Monoclinic ZrTa3Si4 from first principles

This crystal was derived from ZrTi3Si4 (Pm; itself made from TiSi by substitution) by replacing Ti by Ta.

We optimised the atoms and lattice with plane-wave PBE in GPAW, keeping the symmetry. For comparison we relaxed it with the machine-learned potential PET-OMat-S.

Computing times, on virtual CPUs of a shared server
Method | k-points | One run
PBE (GPAW) | 7×9×5 | 2.4 min on 6 CPUs
revTPSS (VASP) | 7×9×5 | not given
PET-OMat-S | n/a | under 1 s on 1 CPU
One run is the wall time to compute the 8-atom cell from scratch, at fixed geometry with those k-points, plus any analysis of its bands, orbitals and charges, which differs between methods.

The density of states is a broadened average over interpolated bands, and can be 20% or more from the value at the Fermi level itself.

The crystal is monoclinic (Pm). Its primitive cell in JSON:
{"lattice_angstrom": [[5.0753, 0.0, 0.03], [0.0, -3.8072, 0.0], [-0.0395, 0.0, -6.6055]], "species": ["Si", "Si", "Si", "Si", "Ta", "Ta", "Ta", "Zr"], "fractional": [[0.8646, 0.5, 0.4501], [0.1384, 0.0, 0.5404], [0.3575, 0.0, 0.0469], [0.6385, 0.5, 0.9628], [0.3743, 0.5, 0.3223], [0.8729, 0.0, 0.1765], [0.1254, 0.5, 0.8241], [0.6285, 0.0, 0.6769]]}

At 0 K, PET-OMat-S finds it unstable, with imaginary vibration in a supercell of 64 atoms (down to 86i cm⁻¹).

Property | PBE | PET-OMat-S
Formation energy (eV/atom) | −0.528 | −0.558
Volume per atom (Å³) | 15.95 | 15.90
Bulk modulus (GPa) | n/a | 186
Density of states at E_F (states/eV per atom) | 0.53 | n/a

It has no band gap in PBE, and the states at the Fermi level are mainly Ta d.